Relaxed structures: InTe

The amount of Sb in InTe was varied, by putting it in place of one In atom in cells of 54, 32 and 16 atoms. In each cell the atoms and the lattice relaxed.

InTe (Fm-3m), relaxed in AM05 (VASP):
{"group": "Fm-3m", "cell": {"a": 6.171}, "sites": [["In", "4a", 0, 0, 0], ["Te", "4b", 0, 0, 0.5]]}

InTe (Fm-3m), relaxed in LAK (VASP):
{"group": "Fm-3m", "cell": {"a": 6.381}, "sites": [["In", "4a", 0, 0, 0], ["Te", "4b", 0, 0, 0.5]]}

Sb substituting for In in InTe (Fm-3m), 3.7% Sb, relaxed in r2SCAN (our DFT code) (doubtful: the k-mesh, or the interpolation on it, may be too coarse):
{"group": "Fm-3m", "cell": {"a": 18.735}, "sites": [["In", "24e", 0, 0, 0.3334], ["In", "32f", 0.1664, 0.1664, 0.3336], ["In", "48h", 0, 0.1671, 0.1671], ["Sb", "4a", 0, 0, 0], ["Te", "4b", 0, 0, 0.5], ["Te", "24e", 0, 0, 0.1656], ["Te", "32f", 0.1664, 0.1664, 0.1664], ["Te", "48i", 0, 0.1676, 0.3324]]}

Sb substituting for In in InTe (Fm-3m), 3.7% Sb, relaxed in PBEsol (our DFT code) (doubtful: the k-mesh, or the interpolation on it, may be too coarse):
{"group": "Fm-3m", "cell": {"a": 18.513}, "sites": [["In", "24e", 0, 0, 0.3332], ["In", "32f", 0.1666, 0.1666, 0.3334], ["In", "48h", 0, 0.1671, 0.1671], ["Sb", "4a", 0, 0, 0], ["Te", "4b", 0, 0, 0.5], ["Te", "24e", 0, 0, 0.1661], ["Te", "32f", 0.1665, 0.1665, 0.1665], ["Te", "48i", 0, 0.1672, 0.3328]]}

Sb substituting for In in InTe (Fm-3m), 3.7% Sb, relaxed in HSE12s (our DFT code) (doubtful: the k-mesh, or the interpolation on it, may be too coarse):
{"group": "Fm-3m", "cell": {"a": 18.674}, "sites": [["In", "24e", 0, 0, 0.3337], ["In", "32f", 0.1664, 0.1664, 0.3336], ["In", "48h", 0, 0.1671, 0.1671], ["Sb", "4a", 0, 0, 0], ["Te", "4b", 0, 0, 0.5], ["Te", "24e", 0, 0, 0.1643], ["Te", "32f", 0.1659, 0.1659, 0.1659], ["Te", "48i", 0, 0.1686, 0.3314]]}

Sb substituting for In in InTe (Fm-3m), 3.7% Sb, relaxed in HSE06 (our DFT code) (doubtful: the k-mesh, or the interpolation on it, may be too coarse):
{"group": "Fm-3m", "cell": {"a": 18.699}, "sites": [["In", "24e", 0, 0, 0.3343], ["In", "32f", 0.1663, 0.1663, 0.3337], ["In", "48h", 0, 0.167, 0.167], ["Sb", "4a", 0, 0, 0], ["Te", "4b", 0, 0, 0.5], ["Te", "24e", 0, 0, 0.1636], ["Te", "32f", 0.1653, 0.1653, 0.1653], ["Te", "48i", 0, 0.1696, 0.3304]]}

Sb substituting for In in InTe (Fm-3m), 6.25% Sb, relaxed in r2SCAN (our DFT code) (doubtful: the k-mesh, or the interpolation on it, may be too coarse):
{"group": "Im-3m", "cell": {"a": 12.481}, "sites": [["In", "6b", 0, 0, 0.5], ["In", "24h", 0, 0.2506, 0.2506], ["Sb", "2a", 0, 0, 0], ["Te", "8c", 0.25, 0.25, 0.25], ["Te", "12d", 0, 0.25, 0.5], ["Te", "12e", 0, 0, 0.2505]]}

Sb substituting for In in InTe (Fm-3m), 6.25% Sb, relaxed in PBEsol (our DFT code) (doubtful: the k-mesh, or the interpolation on it, may be too coarse):
{"group": "Im-3m", "cell": {"a": 12.335}, "sites": [["In", "6b", 0, 0, 0.5], ["In", "24h", 0, 0.2505, 0.2505], ["Sb", "2a", 0, 0, 0], ["Te", "8c", 0.25, 0.25, 0.25], ["Te", "12d", 0, 0.25, 0.5], ["Te", "12e", 0, 0, 0.2504]]}

Sb substituting for In in InTe (Fm-3m), 6.25% Sb, relaxed in HSE12s (our DFT code) (doubtful: the k-mesh, or the interpolation on it, may be too coarse):
{"group": "Im-3m", "cell": {"a": 12.436}, "sites": [["In", "6b", 0, 0, 0.5], ["In", "24h", 0, 0.2506, 0.2506], ["Sb", "2a", 0, 0, 0], ["Te", "8c", 0.25, 0.25, 0.25], ["Te", "12d", 0, 0.25, 0.5], ["Te", "12e", 0, 0, 0.2498]]}

Sb substituting for In in InTe (Fm-3m), 6.25% Sb, relaxed in HSE06 (our DFT code) (doubtful: the k-mesh, or the interpolation on it, may be too coarse):
{"group": "Im-3m", "cell": {"a": 12.448}, "sites": [["In", "6b", 0, 0, 0.5], ["In", "24h", 0, 0.2506, 0.2506], ["Sb", "2a", 0, 0, 0], ["Te", "8c", 0.25, 0.25, 0.25], ["Te", "12d", 0, 0.25, 0.5], ["Te", "12e", 0, 0, 0.2495]]}

Sb substituting for In in InTe (Fm-3m), 12.5% Sb, relaxed in r2SCAN (our DFT code) (doubtful: the k-mesh, or the interpolation on it, may be too coarse):
{"group": "Fm-3m", "cell": {"a": 12.52}, "sites": [["In", "4b", 0, 0, 0.5], ["In", "24d", 0, 0.25, 0.25], ["Sb", "4a", 0, 0, 0], ["Te", "8c", 0.25, 0.25, 0.25], ["Te", "24e", 0, 0, 0.2488]]}

Sb substituting for In in InTe (Fm-3m), 12.5% Sb, relaxed in PBEsol (our DFT code) (doubtful: the k-mesh, or the interpolation on it, may be too coarse):
{"group": "Fm-3m", "cell": {"a": 12.375}, "sites": [["In", "4b", 0, 0, 0.5], ["In", "24d", 0, 0.25, 0.25], ["Sb", "4a", 0, 0, 0], ["Te", "8c", 0.25, 0.25, 0.25], ["Te", "24e", 0, 0, 0.2491]]}

Sb substituting for In in InTe (Fm-3m), 12.5% Sb, relaxed in AM05 (VASP):
{"group": "Fm-3m", "cell": {"a": 12.405}, "sites": [["In", "4b", 0, 0, 0.5], ["In", "24d", 0, 0.25, 0.25], ["Sb", "4a", 0, 0, 0], ["Te", "8c", 0.25, 0.25, 0.25], ["Te", "24e", 0, 0, 0.2486]]}

Sb substituting for In in InTe (Fm-3m), 12.5% Sb, relaxed in LAK (VASP):
{"group": "Fm-3m", "cell": {"a": 12.835}, "sites": [["In", "4b", 0, 0, 0.5], ["In", "24d", 0, 0.25, 0.25], ["Sb", "4a", 0, 0, 0], ["Te", "8c", 0.25, 0.25, 0.25], ["Te", "24e", 0, 0, 0.2473]]}

Sb substituting for In in InTe (Fm-3m), 12.5% Sb, relaxed in HSE12s (our DFT code) (doubtful: the k-mesh, or the interpolation on it, may be too coarse):
{"group": "Fm-3m", "cell": {"a": 12.478}, "sites": [["In", "4b", 0, 0, 0.5], ["In", "24d", 0, 0.25, 0.25], ["Sb", "4a", 0, 0, 0], ["Te", "8c", 0.25, 0.25, 0.25], ["Te", "24e", 0, 0, 0.2477]]}

Sb substituting for In in InTe (Fm-3m), 12.5% Sb, relaxed in HSE06 (our DFT code) (doubtful: the k-mesh, or the interpolation on it, may be too coarse):
{"group": "Fm-3m", "cell": {"a": 12.491}, "sites": [["In", "4b", 0, 0, 0.5], ["In", "24d", 0, 0.25, 0.25], ["Sb", "4a", 0, 0, 0], ["Te", "8c", 0.25, 0.25, 0.25], ["Te", "24e", 0, 0, 0.2474]]}
